Crystal record: Li2FeSi2O6 (C2/c)

The starting structure is Materials Project mp-753951.

Method
VASP relaxed the atoms and the lattice in PBE+U, with PBE PAW potentials (Li_sv, O, Si, Fe_pv), a 520 eV cutoff, Gaussian smearing of 0.05 eV, U = 5.3 eV on Fe d and 5×5×3 k-points along the computed cell's own vectors. r2SCAN was run once at that geometry, with no U, from the same starting spins. The spins are collinear and spin–orbit coupling is left out, so no moment has an orbital part. An atom's moment is the part within a sphere round it, so the atoms' moments needn't add up to the cell's. In a test, such moments on V to Ni lay typically 0.2 to 0.4 μB from measured ordered moments. In a test, a search of spin orders like the one below ended with antiparallel spins for three in four known antiferromagnets, and with parallel ones for seven in eight ferromagnets.

Computing times, on virtual CPUs of a shared Intel Xeon server
Method | k-points | Work | Runs | Total CPU time
PBE+U (VASP) | 5×5×3 | 1 cell of 22 atoms, relaxed | 3 | 5.1 h
r2SCAN (VASP) | 5×5×3 | 1 cell of 22 atoms, fixed geometry | 1 | 99 min
A total includes any relaxation, mostly from another method's geometry, and further runs for band edges, spin states, other properties or references, whose cells and meshes can differ.

The PBE+U formation energy is against the pure elements, each relaxed by the same method but with no U on Fe. It includes the fitted corrections of Wang et al. (2021) that the Materials Project uses: −0.687 eV for each O and −2.256 eV for each Fe. In a test on known compounds, such values lay typically 0.05 eV per atom from measured enthalpies, and over 0.18 in one case of ten. It doesn't show whether the crystal is stable against other compounds.

Results
Property | Method and value
Net spin moment of the 22-atom cell | PBE+U gives 8.00 μB, r2SCAN gives 8.00 μB
Formation energy | PBE+U gives −2.717 eV/atom
Volume | PBE+U gives 12.17 Å³ per atom

In PBE+U the state given has parallel spins, and a gap at the computed k-points. Its spins started with sizes of 5 μB on Fe. The crystal was first relaxed from a start with parallel spins, and one other pattern of signs was then tried at that geometry. The first state is the one given. The other had antiparallel spins that cancel, and lay 16 meV per atom of Fe above it. An order that wasn't tried may lie lower. The relaxation kept the symmetry of the atoms and their starting spins. Any distortions of under 0.02 Å were then averaged out.

Structure
The crystal is monoclinic, C2/c (No. 15), with a = 5.913 Å, b = 9.762 Å, c = 9.274 Å, β = 90.7°. These and the sites are of the conventional cell, and the computed one has 22 atoms.

Element | Site | Position | Spin moment in PBE+U (μB) | Spin moment in r2SCAN (μB)
Li | 8f | 0.0573, 0.3462, 0.3827 | 0.00 | 0.00
O | 8f | 0.2434, 0.3898, 0.2063 | 0.02 | 0.04
O | 8f | 0.1312, 0.6364, 0.0871 | 0.03 | 0.05
O | 4e | 0, 0.1189, 1/4 | 0.00 | 0.00
O | 4a | 0, 0, 0 | 0.00 | 0.00
Si | 8f | 0.1664, 0.0324, 0.3654 | 0.00 | 0.00
Fe | 4e | 0, 0.7475, 1/4 | 3.73 | 3.61